Relaxed structures: In2Ga3P2Sb3

In In2Ga3P2Sb3, every P atom was replaced by N or As. Each began in the structure of In2Ga3P2Sb3, and the atoms and the lattice relaxed within its symmetry.

In2Ga3N2Sb3 (R3m), unstable to distortion according to a learned potential, relaxed in PBEsol (VASP):
{"group": "R3m", "cell": {"a": 3.956, "c": 50.916}, "sites": [["Ga", "3a", 0, 0, 0.4087], ["Ga", "3a", 0, 0, 0.5821], ["Ga", "3a", 0, 0, 0.8169], ["In", "3a", 0, 0, 0.1992], ["In", "3a", 0, 0, 0.9985], ["N", "3a", 0, 0, 0.2415], ["N", "3a", 0, 0, 0.8542], ["Sb", "3a", 0, 0, 0.0533], ["Sb", "3a", 0, 0, 0.4597], ["Sb", "3a", 0, 0, 0.6359]]}

In2Ga3As2Sb3 (R3m), relaxed in PBEsol (VASP):
{"group": "R3m", "cell": {"a": 4.316, "c": 53.028}, "sites": [["As", "3a", 0, 0, 0.1508], ["As", "3a", 0, 0, 0.7509], ["Ga", "3a", 0, 0, 0.197], ["Ga", "3a", 0, 0, 0.4047], ["Ga", "3a", 0, 0, 0.5969], ["In", "3a", 0, 0, 0.8009], ["In", "3a", 0, 0, 0.9999], ["Sb", "3a", 0, 0, 0.3547], ["Sb", "3a", 0, 0, 0.5471], ["Sb", "3a", 0, 0, 0.947]]}

In2Ga3As2Sb3 (R3m), held on the lattice of In2Ga3P2Sb3, relaxed in r2SCAN (VASP):
{"group": "R3m", "cell": {"a": 4.27, "c": 52.559}, "sites": [["As", "3a", 0, 0, 0.1508], ["As", "3a", 0, 0, 0.751], ["Ga", "3a", 0, 0, 0.1969], ["Ga", "3a", 0, 0, 0.4048], ["Ga", "3a", 0, 0, 0.5968], ["In", "3a", 0, 0, 0.8009], ["In", "3a", 0, 0, 0.9998], ["Sb", "3a", 0, 0, 0.355], ["Sb", "3a", 0, 0, 0.547], ["Sb", "3a", 0, 0, 0.947]]}

In2Ga3As2Sb3 (R3m), held on the lattice of In2Ga3P2Sb3, relaxed in PBEsol (VASP):
{"group": "R3m", "cell": {"a": 4.251, "c": 52.341}, "sites": [["As", "3a", 0, 0, 0.1508], ["As", "3a", 0, 0, 0.7509], ["Ga", "3a", 0, 0, 0.197], ["Ga", "3a", 0, 0, 0.4049], ["Ga", "3a", 0, 0, 0.5969], ["In", "3a", 0, 0, 0.8008], ["In", "3a", 0, 0, 0.9998], ["Sb", "3a", 0, 0, 0.355], ["Sb", "3a", 0, 0, 0.5471], ["Sb", "3a", 0, 0, 0.947]]}
